Computed properties of MgIr2Sn2 (Pmmn)

MgIr2Sn2 was derived from MgIr2Sn2 (P-3m1) by relaxing it anew from a structure of space group Pmmn.

How was it computed?
We optimised the atoms and lattice with plane-wave r2SCAN in our DFT code, keeping the symmetry. For comparison we relaxed it with PBEsol (our DFT code) and the machine-learned potential SevenNet-l3i5.

Computing times, on virtual CPUs of a shared AMD EPYC server
Method | k-points | One run
r2SCAN (our DFT code) | 8×8×4 | 2 min on 1 CPU
PBEsol (our DFT code) | 8×8×4 | 72 s on 1 CPU
HSE12s (our DFT code) | 8×8×4 | 81 s on 8 CPUs
SevenNet-l3i5 | n/a | under 1 s on 1 CPU
One run is the wall time to compute the 10-atom cell from scratch, at fixed geometry with those k-points, plus any analysis of its bands, orbitals and charges, which differs between methods.

The density of states is a broadened average over interpolated bands, and can be 20% or more from the value at the Fermi level itself.

Where are the atoms?
Orthorhombic, Pmmn (No. 59, origin choice 1), with a = 4.317 Å, b = 4.460 Å, c = 9.763 Å
Mg 2a (0, 0, 0.174)
Sn 2a (0, 0, 0.489), 2a (0, 0, 0.832)
Ir 2b (0, 1/2, 0.002), 2b (0, 1/2, 0.341)

What does the calculation predict?
Formation energy (eV/atom): r2SCAN gives −0.369, PBEsol gives −0.328, SevenNet-l3i5 gives −0.356
Volume per atom (Å³): r2SCAN gives 18.80, PBEsol gives 18.64, SevenNet-l3i5 gives 19.34
Bulk modulus (GPa): r2SCAN gives 141, PBEsol gives 140, SevenNet-l3i5 gives 122
Density of states at E_F (states/eV per atom): r2SCAN gives 0.38, PBEsol gives 0.42
Shear modulus (GPa): r2SCAN gives 59, PBEsol gives 57, SevenNet-l3i5 gives 31
Debye temperature from elasticity (K): r2SCAN gives 285, PBEsol gives 280, SevenNet-l3i5 gives 210

It has no band gap in r2SCAN, and the states at the Fermi level are mainly Ir d and Sn p. It has none in HSE12s either. Local-orbital optB88-vdW in the program CP2K disagrees on the formation energy, giving −0.160 eV/atom.

What is known of its stability?
At 0 K, PBEsol finds no imaginary vibration at the zone centre.